Relaxed structures: Ta3NbW4

The amount of Sc in Ta3NbW4 was varied, by putting it in place of one Ta atom (site 1 of 2) in cells of 32 and 16 atoms. In each cell the atoms and the lattice relaxed.

Ta3NbW4 (Pmmm), relaxed in LDA (VASP):
{"group": "Pmmm", "cell": {"a": 3.187, "b": 4.514, "c": 9.027}, "sites": [["Nb", "1c", 0, 0, 0.5], ["Ta", "1a", 0, 0, 0], ["Ta", "2r", 0, 0.5, 0.2494], ["W", "1f", 0.5, 0.5, 0], ["W", "1h", 0.5, 0.5, 0.5], ["W", "2s", 0.5, 0, 0.25]]}

Ta3NbW4 (Pmmm), relaxed in r2SCAN+SOC (our DFT code):
{"group": "Pmmm", "cell": {"a": 3.228, "b": 4.563, "c": 9.125}, "sites": [["Nb", "1c", 0, 0, 0.5], ["Ta", "1a", 0, 0, 0], ["Ta", "2r", 0, 0.5, 0.249], ["W", "1f", 0.5, 0.5, 0], ["W", "1h", 0.5, 0.5, 0.5], ["W", "2s", 0.5, 0, 0.2504]]}

Ta3NbW4 (Pmmm), relaxed in HSE06 (our DFT code):
{"group": "Pmmm", "cell": {"a": 3.221, "b": 4.557, "c": 9.112}, "sites": [["Nb", "1c", 0, 0, 0.5], ["Ta", "1a", 0, 0, 0], ["Ta", "2r", 0, 0.5, 0.2492], ["W", "1f", 0.5, 0.5, 0], ["W", "1h", 0.5, 0.5, 0.5], ["W", "2s", 0.5, 0, 0.2508]]}

Sc substituting for Ta (site 1 of 2) in Ta3NbW4 (Pmmm), 8.33% Sc, relaxed in r2SCAN (our DFT code):
{"group": "Fmmm", "cell": {"a": 9.147, "b": 12.912, "c": 18.284}, "sites": [["Nb", "8c", 0, 0.25, 0.25], ["Nb", "8i", 0, 0, 0.2506], ["Sc", "4a", 0, 0, 0], ["Ta", "4b", 0, 0, 0.5], ["Ta", "8h", 0, 0.2481, 0], ["Ta", "16j", 0.25, 0.25, 0.1245], ["Ta", "16n", 0.2486, 0, 0.1241], ["W", "16k", 0.25, 0.1248, 0.25], ["W", "16m", 0, 0.1248, 0.3748], ["W", "16m", 0, 0.1265, 0.1271], ["W", "16o", 0.2467, 0.1265, 0.5]]}

Sc substituting for Ta (site 1 of 2) in Ta3NbW4 (Pmmm), 8.33% Sc, relaxed in PBEsol (our DFT code):
{"group": "Fmmm", "cell": {"a": 9.094, "b": 12.833, "c": 18.163}, "sites": [["Nb", "8c", 0, 0.25, 0.25], ["Nb", "8i", 0, 0, 0.2505], ["Sc", "4a", 0, 0, 0], ["Ta", "4b", 0, 0, 0.5], ["Ta", "8h", 0, 0.2486, 0], ["Ta", "16j", 0.25, 0.25, 0.1246], ["Ta", "16n", 0.2487, 0, 0.1243], ["W", "16k", 0.25, 0.1248, 0.25], ["W", "16m", 0, 0.1247, 0.3748], ["W", "16m", 0, 0.1264, 0.127], ["W", "16o", 0.2469, 0.1263, 0.5]]}

Sc substituting for Ta (site 1 of 2) in Ta3NbW4 (Pmmm), 8.33% Sc, relaxed in r2SCAN+SOC (our DFT code):
{"group": "Fmmm", "cell": {"a": 9.149, "b": 12.91, "c": 18.289}, "sites": [["Nb", "8c", 0, 0.25, 0.25], ["Nb", "8i", 0, 0, 0.2506], ["Sc", "4a", 0, 0, 0], ["Ta", "4b", 0, 0, 0.5], ["Ta", "8h", 0, 0.2483, 0], ["Ta", "16j", 0.25, 0.25, 0.1245], ["Ta", "16n", 0.2487, 0, 0.1241], ["W", "16k", 0.25, 0.1248, 0.25], ["W", "16m", 0, 0.1248, 0.3749], ["W", "16m", 0, 0.1265, 0.1272], ["W", "16o", 0.2466, 0.1266, 0.5]]}

Sc substituting for Ta (site 1 of 2) in Ta3NbW4 (Pmmm), 8.33% Sc, relaxed in HSE06 (our DFT code):
{"group": "Fmmm", "cell": {"a": 9.139, "b": 12.896, "c": 18.254}, "sites": [["Nb", "8c", 0, 0.25, 0.25], ["Nb", "8i", 0, 0, 0.2508], ["Sc", "4a", 0, 0, 0], ["Ta", "4b", 0, 0, 0.5], ["Ta", "8h", 0, 0.2471, 0], ["Ta", "16j", 0.25, 0.25, 0.1245], ["Ta", "16n", 0.2482, 0, 0.1239], ["W", "16k", 0.25, 0.1247, 0.25], ["W", "16m", 0, 0.1249, 0.3747], ["W", "16m", 0, 0.1263, 0.1275], ["W", "16o", 0.2468, 0.1266, 0.5]]}

Sc substituting for Ta (site 1 of 2) in Ta3NbW4 (Pmmm), 16.7% Sc, relaxed in r2SCAN (our DFT code):
{"group": "Fmmm", "cell": {"a": 6.463, "b": 9.197, "c": 18.252}, "sites": [["Nb", "8i", 0, 0, 0.2503], ["Sc", "4a", 0, 0, 0], ["Ta", "4b", 0, 0, 0.5], ["Ta", "16m", 0, 0.2488, 0.1239], ["W", "8e", 0.25, 0.25, 0], ["W", "8f", 0.25, 0.25, 0.25], ["W", "16n", 0.2458, 0, 0.3729]]}

Sc substituting for Ta (site 1 of 2) in Ta3NbW4 (Pmmm), 16.7% Sc, relaxed in PBEsol (our DFT code):
{"group": "Fmmm", "cell": {"a": 6.423, "b": 9.126, "c": 18.149}, "sites": [["Nb", "8i", 0, 0, 0.2502], ["Sc", "4a", 0, 0, 0], ["Ta", "4b", 0, 0, 0.5], ["Ta", "16m", 0, 0.2491, 0.1241], ["W", "8e", 0.25, 0.25, 0], ["W", "8f", 0.25, 0.25, 0.25], ["W", "16n", 0.2463, 0, 0.373]]}

Sc substituting for Ta (site 1 of 2) in Ta3NbW4 (Pmmm), 16.7% Sc, relaxed in LDA (VASP):
{"group": "Fmmm", "cell": {"a": 6.389, "b": 9.061, "c": 18.059}, "sites": [["Nb", "8i", 0, 0, 0.2503], ["Sc", "4a", 0, 0, 0], ["Ta", "4b", 0, 0, 0.5], ["Ta", "16m", 0, 0.2491, 0.1241], ["W", "8e", 0.25, 0.25, 0], ["W", "8f", 0.25, 0.25, 0.25], ["W", "16n", 0.2465, 0, 0.3735]]}

Sc substituting for Ta (site 1 of 2) in Ta3NbW4 (Pmmm), 16.7% Sc, relaxed in r2SCAN+SOC (our DFT code):
{"group": "Fmmm", "cell": {"a": 6.464, "b": 9.198, "c": 18.256}, "sites": [["Nb", "8i", 0, 0, 0.2502], ["Sc", "4a", 0, 0, 0], ["Ta", "4b", 0, 0, 0.5], ["Ta", "16m", 0, 0.249, 0.124], ["W", "8e", 0.25, 0.25, 0], ["W", "8f", 0.25, 0.25, 0.25], ["W", "16n", 0.2459, 0, 0.3728]]}

Sc substituting for Ta (site 1 of 2) in Ta3NbW4 (Pmmm), 16.7% Sc, relaxed in HSE06 (our DFT code):
{"group": "Fmmm", "cell": {"a": 6.454, "b": 9.181, "c": 18.256}, "sites": [["Nb", "8i", 0, 0, 0.2502], ["Sc", "4a", 0, 0, 0], ["Ta", "4b", 0, 0, 0.5], ["Ta", "16m", 0, 0.2484, 0.1237], ["W", "8e", 0.25, 0.25, 0], ["W", "8f", 0.25, 0.25, 0.25], ["W", "16n", 0.2457, 0, 0.3725]]}
